Relaxed structures: Cd2Mg3S3Se2

Biaxial strain was applied to Cd2Mg3S3Se2 in the (010) plane. Positive strain is tensile. Indices refer to the conventional cell of the ordered crystal (Imm2). On the tetragonal axes of the simpler crystal in which S and Se aren't told apart, (010) is of the type {100}. The atoms and the rest of the lattice relaxed, so that the only stress is the imposed one.

Cd2Mg3S3Se2 (Imm2), -1.6% biaxial strain in the (010) plane, relaxed in r2SCAN (VASP):
{"group": "Imm2", "cell": {"a": 4.077, "b": 4.224, "c": 28.586}, "sites": [["Cd", "2a", 0, 0, 0.7938], ["Cd", "2a", 0, 0, 0.9983], ["Mg", "2a", 0, 0, 0.1975], ["Mg", "2a", 0, 0, 0.4014], ["Mg", "2a", 0, 0, 0.6058], ["S", "2b", 0, 0.5, 0.1532], ["S", "2b", 0, 0.5, 0.744], ["S", "2b", 0, 0.5, 0.9483], ["Se", "2b", 0, 0.5, 0.3516], ["Se", "2b", 0, 0.5, 0.5561]]}

Cd2Mg3S3Se2 (Imm2), -1.6% biaxial strain in the (010) plane, relaxed in PBEsol (VASP):
{"group": "Imm2", "cell": {"a": 4.073, "b": 4.213, "c": 28.383}, "sites": [["Cd", "2b", 0, 0.5, 0.7938], ["Cd", "2b", 0, 0.5, 0.998], ["Mg", "2b", 0, 0.5, 0.1978], ["Mg", "2b", 0, 0.5, 0.4015], ["Mg", "2b", 0, 0.5, 0.6057], ["S", "2a", 0, 0, 0.1532], ["S", "2a", 0, 0, 0.7447], ["S", "2a", 0, 0, 0.9487], ["Se", "2a", 0, 0, 0.3512], ["Se", "2a", 0, 0, 0.5553]]}

Cd2Mg3S3Se2 (Imm2), -0.8% biaxial strain in the (010) plane, relaxed in r2SCAN (VASP):
{"group": "Imm2", "cell": {"a": 4.11, "b": 4.19, "c": 28.818}, "sites": [["Cd", "2a", 0, 0, 0.7943], ["Cd", "2a", 0, 0, 0.9987], ["Mg", "2a", 0, 0, 0.1979], ["Mg", "2a", 0, 0, 0.4017], ["Mg", "2a", 0, 0, 0.6061], ["S", "2b", 0, 0.5, 0.1527], ["S", "2b", 0, 0.5, 0.7438], ["S", "2b", 0, 0.5, 0.948], ["Se", "2b", 0, 0.5, 0.3513], ["Se", "2b", 0, 0.5, 0.5556]]}

Cd2Mg3S3Se2 (Imm2), -0.8% biaxial strain in the (010) plane, relaxed in PBEsol (VASP):
{"group": "Imm2", "cell": {"a": 4.106, "b": 4.178, "c": 28.614}, "sites": [["Cd", "2a", 0, 0, 0.7944], ["Cd", "2a", 0, 0, 0.9985], ["Mg", "2a", 0, 0, 0.1983], ["Mg", "2a", 0, 0, 0.4018], ["Mg", "2a", 0, 0, 0.6059], ["S", "2b", 0, 0.5, 0.1528], ["S", "2b", 0, 0.5, 0.7444], ["S", "2b", 0, 0.5, 0.9484], ["Se", "2b", 0, 0.5, 0.3508], ["Se", "2b", 0, 0.5, 0.5548]]}

Cd2Mg3S3Se2 (Imm2), +0.8% biaxial strain in the (010) plane, relaxed in r2SCAN (VASP):
{"group": "Imm2", "cell": {"a": 4.127, "b": 4.177, "c": 29.283}, "sites": [["Cd", "2a", 0, 0, 0.0006], ["Cd", "2a", 0, 0, 0.2048], ["Mg", "2a", 0, 0, 0.3936], ["Mg", "2a", 0, 0, 0.5978], ["Mg", "2a", 0, 0, 0.8014], ["S", "2b", 0, 0.5, 0.348], ["S", "2b", 0, 0.5, 0.5526], ["S", "2b", 0, 0.5, 0.7566], ["Se", "2b", 0, 0.5, 0.1494], ["Se", "2b", 0, 0.5, 0.9453]]}

Cd2Mg3S3Se2 (Imm2), +0.8% biaxial strain in the (010) plane, relaxed in PBEsol (VASP):
{"group": "Imm2", "cell": {"a": 4.112, "b": 4.173, "c": 29.075}, "sites": [["Cd", "2b", 0, 0.5, 0.0008], ["Cd", "2b", 0, 0.5, 0.2047], ["Mg", "2b", 0, 0.5, 0.3937], ["Mg", "2b", 0, 0.5, 0.5976], ["Mg", "2b", 0, 0.5, 0.801], ["S", "2a", 0, 0, 0.3479], ["S", "2a", 0, 0, 0.5522], ["S", "2a", 0, 0, 0.756], ["Se", "2a", 0, 0, 0.15], ["Se", "2a", 0, 0, 0.9461]]}

Cd2Mg3S3Se2 (Imm2), +1.6% biaxial strain in the (010) plane, relaxed in r2SCAN (VASP):
{"group": "Imm2", "cell": {"a": 4.098, "b": 4.21, "c": 29.516}, "sites": [["Cd", "2b", 0, 0.5, 0.0003], ["Cd", "2b", 0, 0.5, 0.2044], ["Mg", "2b", 0, 0.5, 0.3934], ["Mg", "2b", 0, 0.5, 0.5975], ["Mg", "2b", 0, 0.5, 0.8011], ["S", "2a", 0, 0, 0.3483], ["S", "2a", 0, 0, 0.5528], ["S", "2a", 0, 0, 0.7568], ["Se", "2a", 0, 0, 0.1497], ["Se", "2a", 0, 0, 0.9456]]}

Cd2Mg3S3Se2 (Imm2), +1.6% biaxial strain in the (010) plane, relaxed in PBEsol (VASP):
{"group": "Imm2", "cell": {"a": 4.082, "b": 4.206, "c": 29.306}, "sites": [["Cd", "2a", 0, 0, 0.0005], ["Cd", "2a", 0, 0, 0.2043], ["Mg", "2a", 0, 0, 0.3935], ["Mg", "2a", 0, 0, 0.5973], ["Mg", "2a", 0, 0, 0.8007], ["S", "2b", 0, 0.5, 0.3483], ["S", "2b", 0, 0.5, 0.5525], ["S", "2b", 0, 0.5, 0.7562], ["Se", "2b", 0, 0.5, 0.1503], ["Se", "2b", 0, 0.5, 0.9465]]}

Cd2Mg3S3Se2 (Imm2), +1.6% biaxial strain in the (010) plane, other dimensions held, relaxed in r2SCAN (VASP):
{"group": "Imm2", "cell": {"a": 4.158, "b": 4.21, "c": 29.516}, "sites": [["Cd", "2a", 0, 0, 0.0006], ["Cd", "2a", 0, 0, 0.2047], ["Mg", "2a", 0, 0, 0.3937], ["Mg", "2a", 0, 0, 0.5978], ["Mg", "2a", 0, 0, 0.8014], ["S", "2b", 0, 0.5, 0.348], ["S", "2b", 0, 0.5, 0.5525], ["S", "2b", 0, 0.5, 0.7565], ["Se", "2b", 0, 0.5, 0.1495], ["Se", "2b", 0, 0.5, 0.9454]]}

Cd2Mg3S3Se2 (Imm2), +1.6% biaxial strain in the (010) plane, other dimensions held, relaxed in PBEsol (VASP):
{"group": "Imm2", "cell": {"a": 4.144, "b": 4.206, "c": 29.306}, "sites": [["Cd", "2a", 0, 0, 0.0008], ["Cd", "2a", 0, 0, 0.2047], ["Mg", "2a", 0, 0, 0.3938], ["Mg", "2a", 0, 0, 0.5976], ["Mg", "2a", 0, 0, 0.8009], ["S", "2b", 0, 0.5, 0.3479], ["S", "2b", 0, 0.5, 0.5521], ["S", "2b", 0, 0.5, 0.7558], ["Se", "2b", 0, 0.5, 0.15], ["Se", "2b", 0, 0.5, 0.9462]]}
